Relaxed structures: Mg8In

One point defect at a time was put into Mg8In: Mg vacancy (next to 1 In and 11 Mg); B interstitial. The perfect cell has 27 atoms. Its lattice was held, and the atoms relaxed.

A neutral Mg vacancy (next to 1 In and 11 Mg) in Mg8In (I4/mmm), 27-atom cell, relaxed in r2SCAN:
{"group": "Imm2", "cell": {"a": 9.5, "b": 13.469, "c": 9.5}, "sites": [["In", "2a", 0, 0, 0.0029], ["In", "4d", 0, 0.3323, 0.0003], ["Mg", "2a", 0, 0, 0.3343], ["Mg", "4c", 0.1655, 0.5, 0.8349], ["Mg", "4c", 0.1658, 0.5, 0.1633], ["Mg", "4c", 0.1679, 0.5, 0.5012], ["Mg", "4d", 0, 0.3324, 0.6693], ["Mg", "4d", 0, 0.3343, 0.3311], ["Mg", "8e", 0.163, 0.1627, 0.8333], ["Mg", "8e", 0.1649, 0.1675, 0.1656], ["Mg", "8e", 0.1683, 0.1669, 0.4996]]}

A neutral Mg vacancy (next to 1 In and 11 Mg) in Mg8In (I4/mmm), 27-atom cell, relaxed in PBEsol:
{"group": "Imm2", "cell": {"a": 9.485, "b": 13.448, "c": 9.485}, "sites": [["In", "2a", 0, 0, 0.0032], ["In", "4d", 0, 0.3323, 0.9998], ["Mg", "2a", 0, 0, 0.3356], ["Mg", "4c", 0.1654, 0.5, 0.8346], ["Mg", "4c", 0.1665, 0.5, 0.1634], ["Mg", "4c", 0.1675, 0.5, 0.5014], ["Mg", "4d", 0, 0.3325, 0.6692], ["Mg", "4d", 0, 0.3342, 0.3313], ["Mg", "8e", 0.1628, 0.1621, 0.8328], ["Mg", "8e", 0.1652, 0.1673, 0.1657], ["Mg", "8e", 0.168, 0.1667, 0.4998]]}

A neutral B interstitial in Mg8In (I4/mmm), 27-atom cell, relaxed in r2SCAN:
{"group": "Imm2", "cell": {"a": 9.5, "b": 13.469, "c": 9.5}, "sites": [["B", "2b", 0, 0.5, 0.6614], ["In", "2a", 0, 0, 0.999], ["In", "4d", 0, 0.3302, 0.0074], ["Mg", "2a", 0, 0, 0.3331], ["Mg", "2a", 0, 0, 0.6693], ["Mg", "4c", 0.1638, 0.5, 0.8386], ["Mg", "4c", 0.1648, 0.5, 0.1645], ["Mg", "4c", 0.1713, 0.5, 0.4928], ["Mg", "4d", 0, 0.3304, 0.6696], ["Mg", "4d", 0, 0.332, 0.3308], ["Mg", "8e", 0.1631, 0.1671, 0.1653], ["Mg", "8e", 0.1655, 0.1673, 0.8339], ["Mg", "8e", 0.1687, 0.1664, 0.4998]]}

A neutral B interstitial in Mg8In (I4/mmm), 27-atom cell, relaxed in PBEsol:
{"group": "Imm2", "cell": {"a": 9.485, "b": 13.448, "c": 9.485}, "sites": [["B", "2b", 0, 0.5, 0.661], ["In", "2a", 0, 0, 0.9988], ["In", "4d", 0, 0.3304, 0.0069], ["Mg", "2a", 0, 0, 0.3329], ["Mg", "2a", 0, 0, 0.6691], ["Mg", "4c", 0.1644, 0.5, 0.8389], ["Mg", "4c", 0.1652, 0.5, 0.1648], ["Mg", "4c", 0.1721, 0.5, 0.4924], ["Mg", "4d", 0, 0.3298, 0.6698], ["Mg", "4d", 0, 0.3323, 0.3312], ["Mg", "8e", 0.1634, 0.1671, 0.1653], ["Mg", "8e", 0.1655, 0.1671, 0.8338], ["Mg", "8e", 0.1685, 0.1664, 0.4999]]}
